Relaxed structures: CsTiI3

In CsTiI3, every Ti atom was replaced by Zr or Hf. Each began in the structure of CsTiI3, and the atoms and the lattice relaxed within its symmetry.

CsZrI3 (P63/mmc), held on the lattice of CsTiI3, relaxed in PBEsol (VASP):
{"group": "P6_3/mmc", "cell": {"a": 8.196, "c": 6.29}, "sites": [["Cs", "2c", "1/3", "2/3", 0.25], ["I", "6h", 0.1748, 0.3495, 0.75], ["Zr", "2a", 0, 0, 0]]}
